Relaxed structures: SiC

In SiC, every Si atom was replaced by Ti, Sn or Ta. Each began in the structure of SiC, and the atoms and the lattice relaxed within its symmetry.

TiC (P63mc), unstable to distortion according to a learned potential, relaxed in PBE (GPAW):
{"group": "P6_3mc", "cell": {"a": 3.562, "c": 8.673}, "sites": [["C", "2a", 0, 0, 0.4615], ["C", "2b", "1/3", "2/3", 0.2139], ["Ti", "2a", 0, 0, 0.2273], ["Ti", "2b", "1/3", "2/3", 0.4734]]}

SnC (P63mc), relaxed in PBE (GPAW):
{"group": "P6_3mc", "cell": {"a": 3.588, "c": 11.732}, "sites": [["C", "2a", 0, 0, 0.0004], ["C", "2b", "1/3", "2/3", 0.2499], ["Sn", "2a", 0, 0, 0.1878], ["Sn", "2b", "1/3", "2/3", 0.4378]]}
